Tetragonal Ba2Ca2BiTe2Br from first principles

Ba2Ca2BiTe2Br was derived from Sr4BiTe2Br (I4/mmm) by replacing Sr by Ba, then replacing 50% of the Ba by Ca in an ordered pattern.

HSE06: hybrid DFT (our DFT code), gave the structure
G0W0@HSE06: many-body GW (VASP), at the HSE06 geometry
r2SCAN: meta-GGA DFT (our DFT code), relaxed for itself
r2SCAN+D4+SOC: meta-GGA DFT (our DFT code), relaxed for itself

Computing times, on virtual CPUs of a shared AMD EPYC server
Method | k-points | One run
HSE06 (our DFT code) | 5×5×5 | 40 s on 6 CPUs
r2SCAN (our DFT code) | 5×5×5 | 61 s on 1 CPU
r2SCAN+D4+SOC (our DFT code) | 5×5×5 | 68 s on 2 CPUs
SCAN+rVV10 (VASP) | 5×5×5 | not given
B1WC (VASP) | 3×3×3 | not given
G0W0@HSE06 (VASP) | 2×2×2 | not given
evGW0@PBEsol (VASP) | 2×2×2 | not given
One run is the wall time to compute the 8-atom cell from scratch, at fixed geometry with those k-points, plus any analysis of its bands, orbitals and charges, which differs between methods. Semilocal runs correct the energies, forces and stresses of B1WC (VASP) for a coarse k-mesh, and a single run's time leaves them out.

The G0W0@HSE06 gap is rough, as its basis and k-mesh aren't fully converged. The formation energy's elemental references include the Br2 molecule.

The crystal is tetragonal (I4/mmm). Its primitive cell in POSCAR format:
Ba2Ca2BiTe2Br
1.0
-3.3462 3.3462 6.9548
3.3462 -3.3462 6.9548
3.3462 3.3462 -6.9548
Br Ba Ca Te Bi
1 2 2 2 1
Direct
0.5 0.5 0
0.5 0 0.5
0 0.5 0.5
0.2265 0.2265 0
0.7735 0.7735 0
0.75 0.25 0.5
0.25 0.75 0.5
0 0 0

Property | Method and value
Band gap (eV) | HSE06 gives 1.18, G0W0@HSE06 gives 1.58, r2SCAN gives 0.89, r2SCAN+D4+SOC gives 0.42
Formation energy (eV/atom) | HSE06 gives −1.693, r2SCAN gives −1.779
Volume per atom (Å³) | HSE06 gives 38.94, r2SCAN gives 38.97, r2SCAN+D4+SOC gives 38.38
Harmonic-mean hole mass (m_e) | r2SCAN gives 0.34, r2SCAN+D4+SOC gives 0.25

The self-consistent evGW0@PBEsol in the program VASP gives a band gap of 1.41 eV.

At 0 K, HSE06 finds it unstable, with imaginary vibration at the zone centre (down to 30i cm⁻¹).